Relaxed structures: GeCu2O4

Films of GeCu2O4 with (101) faces were cut to different thicknesses. Each has the bulk's composition, and bare surfaces. Indices refer to the conventional cell of the ordered crystal (I-42m). The in-plane lattice was held at the bulk's, and all atoms relaxed.

The (101) surface of GeCu2O4 (I-42m), 4.1 Å film, relaxed in PBE (GPAW):
7
Lattice="4.8514 0.1254 0 -2.0823 4.3835 0 0 0 15.8863" pbc="T T F"
O -0.696 2.208 6.527
Cu 2.713 1.53 7.347
O 1.808 3.265 7.689
Ge 0.043 3.002 7.943
O 1.562 0.312 8.198
Cu 4.456 0.46 8.54
O -0.331 1.984 9.36
